Trigonal Pd2CuNiIn4Bi2 from first principles

Pd2CuNiIn4Bi2 was derived from PdNiIn2Bi (P3m1; itself made from Ni2In3 by substitution) by making a 1 + 1 superlattice of Ni and Cu (0001) planes (on the ordered crystal's own axes).

We optimised the atoms and lattice with plane-wave r2SCAN in VASP, keeping the symmetry. We then ran the hybrid HSE06 (VASP) on the result. For comparison we relaxed it with PBEsol (VASP) and the machine-learned potential MACE-MPA-0.

Computing times, on virtual CPUs of a shared Intel Xeon server
Method | k-points | One run
r2SCAN (VASP) | 8×8×3 | not given
r2SCAN (GPAW) | 8×8×3 | 19 min on 8 CPUs
PBEsol (VASP) | 8×8×3 | not given
mBEEF (VASP) | 8×8×3 | not given
MS2 (VASP) | 8×8×3 | not given
HSE06 (VASP) | 8×8×4 | not given
MACE-MPA-0 | n/a | under 1 s on 1 CPU
One run is the wall time to compute the 10-atom cell from scratch, at fixed geometry with those k-points, plus any analysis of its bands, orbitals and charges, which differs between methods. HSE06 (VASP) takes its exact exchange from every second k-point along each axis.

The properties listed below are for a state with no moment on Ni. HSE06 tends to make a metal's bands too wide and its moments too large, so a GGA is often nearer to measurement. The density of states is a broadened average over interpolated bands, and can be 20% or more from the value at the Fermi level itself.

data_Pd2CuNiIn4Bi2
_symmetry_space_group_name_H-M 'P3m1'
_symmetry_Int_Tables_number 156
_cell_length_a 4.487
_cell_length_b 4.487
_cell_length_c 12.127
_cell_angle_alpha 90
_cell_angle_beta 90
_cell_angle_gamma 120
loop_
_atom_site_label
_atom_site_fract_x
_atom_site_fract_y
_atom_site_fract_z
Cu1 0.6667 0.3333 0.074
Ni1 0.6667 0.3333 0.5807
Pd1 0 0 0.422
Pd2 0 0 0.9181
In1 0.6667 0.3333 0.342
In2 0.6667 0.3333 0.8266
In3 0.3333 0.6667 0.9921
In4 0.3333 0.6667 0.5025
Bi1 0 0 0.1738
Bi2 0 0 0.6682

Property | r2SCAN | HSE06 | PBEsol | MACE-MPA-0
Formation energy (eV/atom) | −0.142 | n/a | −0.147 | −0.158
Volume per atom (Å³) | 21.15 | n/a | 20.64 | 21.52
Bulk modulus (GPa) | n/a | n/a | n/a | 69
Density of states within 0.4 eV of E_F (states/eV per atom) | 0.42 | 0.34 | 0.43 | n/a

It has no band gap in r2SCAN. It has none in HSE06 either.

At 0 K, MACE-MPA-0 finds no imaginary vibration in a supercell of 40 atoms.